YNiSn (P-62m)

The starting structure is a calculated one from the Materials Cloud three-dimensional crystals database, as copied in the data set Massive Atomic Diversity.

Structure relaxed by r2SCAN in our DFT code. Also run on that structure: the hybrid HSE06 (our DFT code). Relaxed separately: PBEsol (our DFT code) and the machine-learned potential PET-OMat-S.

Computing times, on virtual CPUs of a shared AMD EPYC server
Method | k-points | One run
r2SCAN (our DFT code) | 5×5×9 | 59 s on 1 CPU
r2SCAN (VASP) | 5×5×9 | not given
PBEsol (our DFT code) | 5×5×9 | 31 s on 1 CPU
r2SCAN+rVV10 (our DFT code) | 5×5×9 | 81 s on 2 CPUs
HSE06 (our DFT code) | 5×5×9 | 68 s on 8 CPUs
PET-OMat-S | n/a | under 1 s on 1 CPU
One run is the wall time to compute the 9-atom cell from scratch, at fixed geometry with those k-points, plus any analysis of its bands, orbitals and charges, which differs between methods.

The properties listed below are for a state with no moment on Ni. HSE06 tends to make a metal's bands too wide and its moments too large, so a GGA is often nearer to measurement. The density of states is a broadened average over interpolated bands, and can be 20% or more from the value at the Fermi level itself.

The crystal is hexagonal (P-62m). Its primitive cell in POSCAR format:
YNiSn
1.0
7.2519 0 0
-3.6259 6.2803 0
0 0 3.9181
Ni Y Sn
3 3 3
Direct
0 0 0
0.3333 0.6667 0.5
0.6667 0.3333 0.5
0.4076 0 0
0.5924 0.5924 0
0 0.4076 0
0.7441 0 0.5
0.2559 0.2559 0.5
0 0.7441 0.5

Property | Method and value
Formation energy (eV/atom) | r2SCAN gives −0.697, PBEsol gives −0.736, PET-OMat-S gives −0.682
Volume per atom (Å³) | r2SCAN gives 19.83, PBEsol gives 19.28, PET-OMat-S gives 20.08
Bulk modulus (GPa) | PBEsol gives 105, PET-OMat-S gives 93
Density of states at E_F (states/eV per atom) | r2SCAN gives 0.36, HSE06 gives 0.29, PBEsol gives 0.38
Shear modulus (GPa) | PBEsol gives 57, PET-OMat-S gives 47
Debye temperature from elasticity (K) | PBEsol gives 338, PET-OMat-S gives 309
Highest phonon at Γ (cm⁻¹) | PBEsol gives 214, PET-OMat-S gives 202

It has no band gap in r2SCAN, and the states at the Fermi level are mainly Y d and Ni d. It has none in HSE06 either.

A sample of this composition has been made, with a cell that fits Pnma (Höting et al., 2014).

At 0 K, PBEsol finds no imaginary vibration at the zone centre.